Relaxed structures: CoFe

Biaxial strain was applied to CoFe in the (001) plane. Positive strain is tensile. Indices refer to the conventional cell of the ordered crystal (Cmmm). On the cubic axes of the simpler crystal in which Fe and Co aren't told apart, (001) is of the type {110}. The atoms and the rest of the lattice relaxed, so that the only stress is the imposed one.

CoFe (Cmmm), -1% biaxial strain in the (001) plane, spin-polarized, relaxed in PBEsol (GPAW):
{"group": "Cmmm", "cell": {"a": 2.761, "b": 3.961, "c": 3.985}, "sites": [["Co", "2c", 0, 0.5, 0.5], ["Fe", "2a", 0, 0, 0]]}

CoFe (Cmmm), -2% biaxial strain in the (001) plane, spin-polarized, relaxed in PBEsol (GPAW):
{"group": "Cmmm", "cell": {"a": 2.733, "b": 3.921, "c": 4.012}, "sites": [["Co", "2c", 0, 0.5, 0.5], ["Fe", "2a", 0, 0, 0]]}

CoFe (Cmmm), -3% biaxial strain in the (001) plane, spin-polarized, relaxed in PBEsol (GPAW):
{"group": "Cmmm", "cell": {"a": 2.705, "b": 3.881, "c": 4.04}, "sites": [["Co", "2c", 0, 0.5, 0.5], ["Fe", "2a", 0, 0, 0]]}

CoFe (Cmmm), -3% biaxial strain in the (001) plane, other dimensions held, spin-polarized, relaxed in PBEsol (GPAW):
{"group": "Cmmm", "cell": {"a": 2.705, "b": 3.881, "c": 3.956}, "sites": [["Co", "2c", 0, 0.5, 0.5], ["Fe", "2a", 0, 0, 0]]}
